Ge5SnS5Se (P3m1)

This crystal was modelled from Pb5SnS5Se (P3m1; itself made from PbS by substitution) by replacing Pb by Ge.

Structure relaxed by PBEsol in the program VASP. Also run on that structure: r2SCAN (GPAW) and HLE17 (VASP). Relaxed separately: the machine-learned potential MACE-MPA-0.

Computing times, on virtual CPUs of a shared AMD EPYC server
Method | k-points | One run
PBEsol (VASP) | 8×8×2 | not given
r2SCAN (GPAW) | 8×8×2 | 15 min on 6 CPUs
HLE17 (VASP) | 8×8×2 | not given
MACE-MPA-0 | n/a | under 1 s on 1 CPU
One run is the wall time to compute the 12-atom cell from scratch, at fixed geometry with those k-points, plus any analysis of its bands, orbitals and charges, which differs between methods.

The formation energy's elemental references include the S8 molecule. HLE17 is the meta-GGA TPSS with its exchange raised by a quarter and its correlation halved, for band gaps. A review of the runs doubts the band gap from r2SCAN (GPAW), as the k-points may have missed a band edge, or a crossing of bands.

data_Ge5SnS5Se
_symmetry_space_group_name_H-M 'P3m1'
_symmetry_Int_Tables_number 156
_cell_length_a 3.824
_cell_length_b 3.824
_cell_length_c 19.335
_cell_angle_alpha 90
_cell_angle_beta 90
_cell_angle_gamma 120
loop_
_atom_site_label
_atom_site_fract_x
_atom_site_fract_y
_atom_site_fract_z
S1 0 0 0.2673
S2 0.3333 0.6667 0.4271
S3 0.6667 0.3333 0.5872
S4 0 0 0.7467
S5 0.3333 0.6667 0.9054
Se1 0.6667 0.3333 0.1
Sn1 0 0 0.9878
Ge1 0.3333 0.6667 0.1759
Ge2 0.6667 0.3333 0.3356
Ge3 0 0 0.4958
Ge4 0.3333 0.6667 0.6559
Ge5 0.6667 0.3333 0.8153

Sn has 3 S at 2.72 and 3 Se at 3.10 Å.

At 0 K, MACE-MPA-0 finds no imaginary vibration in a supercell of 48 atoms.

Band gap (eV): r2SCAN gives 0.24, HLE17 gives 0.51
Formation energy (eV/atom): PBEsol gives −0.292, MACE-MPA-0 gives −0.238
Volume per atom (Å³): PBEsol gives 20.40, MACE-MPA-0 gives 22.30
Bulk modulus (GPa): MACE-MPA-0 gives 37